Relaxed structures: IrO2

Hydrostatic pressure was applied to IrO2. The atoms and the lattice relaxed at each pressure.

IrO2 (P42/mnm), at 1.5 GPa, relaxed in PBEsol (our DFT code):
{"group": "P4_2/mnm", "cell": {"a": 4.462, "c": 3.151}, "sites": [["Ir", "2a", 0, 0, 0], ["O", "4f", 0.1912, 0.8088, 0.5]]}

IrO2 (P42/mnm), at 1.5 GPa, relaxed in r2SCAN (our DFT code):
{"group": "P4_2/mnm", "cell": {"a": 4.478, "c": 3.159}, "sites": [["Ir", "2a", 0, 0, 0], ["O", "4f", 0.1914, 0.8086, 0.5]]}

IrO2 (P42/mnm), at 1.5 GPa, relaxed in RPBE (SIESTA):
{"group": "P4_2/mnm", "cell": {"a": 4.54, "c": 3.191}, "sites": [["Ir", "2a", 0, 0, 0], ["O", "4f", 0.1918, 0.8082, 0.5]]}

IrO2 (P42/mnm), at 3 GPa, relaxed in PBEsol (our DFT code):
{"group": "P4_2/mnm", "cell": {"a": 4.453, "c": 3.148}, "sites": [["Ir", "2a", 0, 0, 0], ["O", "4f", 0.1911, 0.8089, 0.5]]}

IrO2 (P42/mnm), at 3 GPa, relaxed in r2SCAN (our DFT code):
{"group": "P4_2/mnm", "cell": {"a": 4.469, "c": 3.156}, "sites": [["Ir", "2a", 0, 0, 0], ["O", "4f", 0.1913, 0.8087, 0.5]]}

IrO2 (P42/mnm), at 3 GPa, relaxed in RPBE (SIESTA):
{"group": "P4_2/mnm", "cell": {"a": 4.53, "c": 3.187}, "sites": [["Ir", "2a", 0, 0, 0], ["O", "4f", 0.1918, 0.8082, 0.5]]}

IrO2 (P42/mnm), at 4.5 GPa, relaxed in PBEsol (our DFT code):
{"group": "P4_2/mnm", "cell": {"a": 4.444, "c": 3.146}, "sites": [["Ir", "2a", 0, 0, 0], ["O", "4f", 0.191, 0.809, 0.5]]}

IrO2 (P42/mnm), at 4.5 GPa, relaxed in r2SCAN (our DFT code):
{"group": "P4_2/mnm", "cell": {"a": 4.46, "c": 3.154}, "sites": [["Ir", "2a", 0, 0, 0], ["O", "4f", 0.1913, 0.8087, 0.5]]}

IrO2 (P42/mnm), at 4.5 GPa, relaxed in RPBE (SIESTA):
{"group": "P4_2/mnm", "cell": {"a": 4.519, "c": 3.184}, "sites": [["Ir", "2a", 0, 0, 0], ["O", "4f", 0.1917, 0.8083, 0.5]]}
